Relaxed structures: MgYZn2Pb

In MgYZn2Pb, every Pb atom was replaced by Ga or Hg. Each began in the structure of MgYZn2Pb, and the atoms and the lattice relaxed within its symmetry.

MgYZn2Pb (I-4m2), relaxed in LDA (GPAW):
{"group": "I-4m2", "cell": {"a": 4.204, "c": 11.45}, "sites": [["Mg", "2d", 0, 0.5, 0.75], ["Pb", "2c", 0, 0.5, 0.25], ["Y", "2a", 0, 0, 0], ["Zn", "4e", 0, 0, 0.4005]]}

MgYZn2Pb (I-4m2), relaxed in r2SCAN-L (VASP):
{"group": "I-4m2", "cell": {"a": 4.29, "c": 11.727}, "sites": [["Mg", "2d", 0, 0.5, 0.75], ["Pb", "2c", 0, 0.5, 0.25], ["Y", "2a", 0, 0, 0], ["Zn", "4e", 0, 0, 0.4005]]}

MgYZn2Pb (I-4m2), relaxed in HSEsol (our DFT code):
{"group": "I-4m2", "cell": {"a": 4.269, "c": 11.617}, "sites": [["Mg", "2d", 0, 0.5, 0.75], ["Pb", "2c", 0, 0.5, 0.25], ["Y", "2a", 0, 0, 0], ["Zn", "4e", 0, 0, 0.4]]}

MgYZn2Pb (I-4m2), relaxed in vdW-DF-C09 (SIESTA):
{"group": "I-4m2", "cell": {"a": 4.242, "c": 11.76}, "sites": [["Mg", "2d", 0, 0.5, 0.75], ["Pb", "2c", 0, 0.5, 0.25], ["Y", "2a", 0, 0, 0], ["Zn", "4e", 0, 0, 0.4013]]}

MgYZn2Ga (I-4m2), relaxed in r2SCAN-L (VASP):
{"group": "I-4m2", "cell": {"a": 4.151, "c": 11.095}, "sites": [["Ga", "2c", 0, 0.5, 0.25], ["Mg", "2d", 0, 0.5, 0.75], ["Y", "2a", 0, 0, 0], ["Zn", "4e", 0, 0, 0.3927]]}

MgYZn2Ga (I-4m2), relaxed in HSEsol (our DFT code):
{"group": "I-4m2", "cell": {"a": 4.138, "c": 11.08}, "sites": [["Ga", "2c", 0, 0.5, 0.25], ["Mg", "2d", 0, 0.5, 0.75], ["Y", "2a", 0, 0, 0], ["Zn", "4e", 0, 0, 0.3927]]}

MgYZn2Hg (I-4m2), unstable to distortion according to a learned potential, relaxed in PBEsol (our DFT code):
{"group": "I-4m2", "cell": {"a": 4.09, "c": 11.873}, "sites": [["Hg", "2c", 0, 0.5, 0.25], ["Mg", "2d", 0, 0.5, 0.75], ["Y", "2a", 0, 0, 0], ["Zn", "4e", 0, 0, 0.4]]}

MgYZn2Hg (I-4m2), unstable to distortion according to a learned potential, relaxed in LDA (GPAW):
{"group": "I-4m2", "cell": {"a": 4.048, "c": 11.667}, "sites": [["Hg", "2c", 0, 0.5, 0.25], ["Mg", "2d", 0, 0.5, 0.75], ["Y", "2a", 0, 0, 0], ["Zn", "4e", 0, 0, 0.4]]}

MgYZn2Hg (I-4m2), unstable to distortion according to a learned potential, relaxed in r2SCAN-L (VASP):
{"group": "I-4m2", "cell": {"a": 4.132, "c": 12.015}, "sites": [["Hg", "2c", 0, 0.5, 0.25], ["Mg", "2d", 0, 0.5, 0.75], ["Y", "2a", 0, 0, 0], ["Zn", "4e", 0, 0, 0.4003]]}

MgYZn2Hg (I-4m2), unstable to distortion according to a learned potential, relaxed in HSEsol (our DFT code):
{"group": "I-4m2", "cell": {"a": 4.101, "c": 11.934}, "sites": [["Hg", "2c", 0, 0.5, 0.25], ["Mg", "2d", 0, 0.5, 0.75], ["Y", "2a", 0, 0, 0], ["Zn", "4e", 0, 0, 0.3995]]}

MgYZn2Hg (I-4m2), unstable to distortion according to a learned potential, relaxed in HSE06 (our DFT code):
{"group": "I-4m2", "cell": {"a": 4.147, "c": 12.083}, "sites": [["Hg", "2c", 0, 0.5, 0.25], ["Mg", "2d", 0, 0.5, 0.75], ["Y", "2a", 0, 0, 0], ["Zn", "4e", 0, 0, 0.3995]]}

MgYZn2Hg (I-4m2), unstable to distortion according to a learned potential, relaxed in vdW-DF-C09 (SIESTA):
{"group": "I-4m2", "cell": {"a": 4.053, "c": 11.853}, "sites": [["Hg", "2c", 0, 0.5, 0.25], ["Mg", "2d", 0, 0.5, 0.75], ["Y", "2a", 0, 0, 0], ["Zn", "4e", 0, 0, 0.4002]]}

MgYZn2Ga (I-4m2), held on the lattice of MgYZn2Pb, relaxed in r2SCAN (our DFT code):
{"group": "I-4m2", "cell": {"a": 4.293, "c": 11.695}, "sites": [["Ga", "2c", 0, 0.5, 0.25], ["Mg", "2d", 0, 0.5, 0.75], ["Y", "2a", 0, 0, 0], ["Zn", "4e", 0, 0, 0.3943]]}

MgYZn2Ga (I-4m2), held on the lattice of MgYZn2Pb, relaxed in PBEsol (our DFT code):
{"group": "I-4m2", "cell": {"a": 4.262, "c": 11.638}, "sites": [["Ga", "2c", 0, 0.5, 0.25], ["Mg", "2d", 0, 0.5, 0.75], ["Y", "2a", 0, 0, 0], ["Zn", "4e", 0, 0, 0.3947]]}

MgYZn2Ga (I-4m2), held on the lattice of MgYZn2Pb, relaxed in LDA (GPAW):
{"group": "I-4m2", "cell": {"a": 4.204, "c": 11.45}, "sites": [["Ga", "2c", 0, 0.5, 0.25], ["Mg", "2d", 0, 0.5, 0.75], ["Y", "2a", 0, 0, 0], ["Zn", "4e", 0, 0, 0.3948]]}

MgYZn2Ga (I-4m2), held on the lattice of MgYZn2Pb, relaxed in r2SCAN-L (VASP):
{"group": "I-4m2", "cell": {"a": 4.289, "c": 11.726}, "sites": [["Ga", "2c", 0, 0.5, 0.25], ["Mg", "2d", 0, 0.5, 0.75], ["Y", "2a", 0, 0, 0], ["Zn", "4e", 0, 0, 0.394]]}

MgYZn2Ga (I-4m2), held on the lattice of MgYZn2Pb, relaxed in HSEsol (our DFT code):
{"group": "I-4m2", "cell": {"a": 4.27, "c": 11.616}, "sites": [["Ga", "2c", 0, 0.5, 0.25], ["Mg", "2d", 0, 0.5, 0.75], ["Y", "2a", 0, 0, 0], ["Zn", "4e", 0, 0, 0.3939]]}

MgYZn2Ga (I-4m2), held on the lattice of MgYZn2Pb, relaxed in HSE06 (our DFT code):
{"group": "I-4m2", "cell": {"a": 4.316, "c": 11.763}, "sites": [["Ga", "2c", 0, 0.5, 0.25], ["Mg", "2d", 0, 0.5, 0.75], ["Y", "2a", 0, 0, 0], ["Zn", "4e", 0, 0, 0.3938]]}
